Relaxed structures: Zr5CuSb3

One point defect at a time was put into Zr5CuSb3: Cu vacancy; Zr-on-Cu antisite; Sb-on-Cu antisite. The perfect cell has 36 atoms. Its lattice was held, and the atoms relaxed.

A neutral Cu vacancy in Zr5CuSb3 (P63/mcm), 36-atom cell, relaxed in r2SCAN:
{"group": "P-31m", "cell": {"a": 8.614, "c": 11.637}, "sites": [["Cu", "1b", 0, 0, 0.5], ["Cu", "2e", 0, 0, 0.2617], ["Sb", "6k", 0, 0.3844, 0.3737], ["Sb", "6k", 0, 0.387, 0.8748], ["Zr", "2c", "1/3", "2/3", 0], ["Zr", "2d", "1/3", "2/3", 0.5], ["Zr", "4h", "1/3", "2/3", 0.2494], ["Zr", "6k", 0, 0.2559, 0.1237], ["Zr", "6k", 0, 0.2647, 0.6249]]}

A neutral Cu vacancy in Zr5CuSb3 (P63/mcm), 36-atom cell, relaxed in PBEsol:
{"group": "P-31m", "cell": {"a": 8.527, "c": 11.525}, "sites": [["Cu", "1b", 0, 0, 0.5], ["Cu", "2e", 0, 0, 0.2621], ["Sb", "6k", 0, 0.3838, 0.3735], ["Sb", "6k", 0, 0.3878, 0.8746], ["Zr", "2c", "1/3", "2/3", 0], ["Zr", "2d", "1/3", "2/3", 0.5], ["Zr", "4h", "1/3", "2/3", 0.2496], ["Zr", "6k", 0, 0.2556, 0.1226], ["Zr", "6k", 0, 0.2665, 0.6247]]}

A neutral Zr-on-Cu antisite in Zr5CuSb3 (P63/mcm), 36-atom cell, relaxed in r2SCAN:
{"group": "P-31m", "cell": {"a": 8.614, "c": 11.637}, "sites": [["Cu", "1b", 0, 0, 0.5], ["Cu", "2e", 0, 0, 0.2486], ["Sb", "6k", 0, 0.373, 0.8767], ["Sb", "6k", 0, 0.3882, 0.3776], ["Zr", "1a", 0, 0, 0], ["Zr", "2c", "1/3", "2/3", 0], ["Zr", "2d", "1/3", "2/3", 0.5], ["Zr", "4h", "1/3", "2/3", 0.2489], ["Zr", "6k", 0, 0.2604, 0.6253], ["Zr", "6k", 0, 0.2842, 0.1326]]}

A neutral Zr-on-Cu antisite in Zr5CuSb3 (P63/mcm), 36-atom cell, relaxed in PBEsol:
{"group": "P-31m", "cell": {"a": 8.527, "c": 11.525}, "sites": [["Cu", "1b", 0, 0, 0.5], ["Cu", "2e", 0, 0, 0.2481], ["Sb", "6k", 0, 0.3741, 0.8766], ["Sb", "6k", 0, 0.3875, 0.3778], ["Zr", "1a", 0, 0, 0], ["Zr", "2c", "1/3", "2/3", 0], ["Zr", "2d", "1/3", "2/3", 0.5], ["Zr", "4h", "1/3", "2/3", 0.2491], ["Zr", "6k", 0, 0.2621, 0.6255], ["Zr", "6k", 0, 0.2838, 0.1319]]}

A neutral Sb-on-Cu antisite in Zr5CuSb3 (P63/mcm), 36-atom cell, relaxed in r2SCAN:
{"group": "P-31m", "cell": {"a": 8.614, "c": 11.637}, "sites": [["Cu", "1b", 0, 0, 0.5], ["Cu", "2e", 0, 0, 0.2515], ["Sb", "1a", 0, 0, 0], ["Sb", "6k", 0, 0.3857, 0.3777], ["Sb", "6k", 0, 0.3868, 0.8729], ["Zr", "2c", "1/3", "2/3", 0], ["Zr", "2d", "1/3", "2/3", 0.5], ["Zr", "4h", "1/3", "2/3", 0.2507], ["Zr", "6k", 0, 0.2622, 0.6261], ["Zr", "6k", 0, 0.2728, 0.1315]]}

A neutral Sb-on-Cu antisite in Zr5CuSb3 (P63/mcm), 36-atom cell, relaxed in PBEsol:
{"group": "P-31m", "cell": {"a": 8.527, "c": 11.525}, "sites": [["Cu", "1b", 0, 0, 0.5], ["Cu", "2e", 0, 0, 0.2514], ["Sb", "1a", 0, 0, 0], ["Sb", "6k", 0, 0.3854, 0.3777], ["Sb", "6k", 0, 0.3861, 0.8733], ["Zr", "2c", "1/3", "2/3", 0], ["Zr", "2d", "1/3", "2/3", 0.5], ["Zr", "4h", "1/3", "2/3", 0.2506], ["Zr", "6k", 0, 0.2637, 0.626], ["Zr", "6k", 0, 0.2737, 0.1313]]}
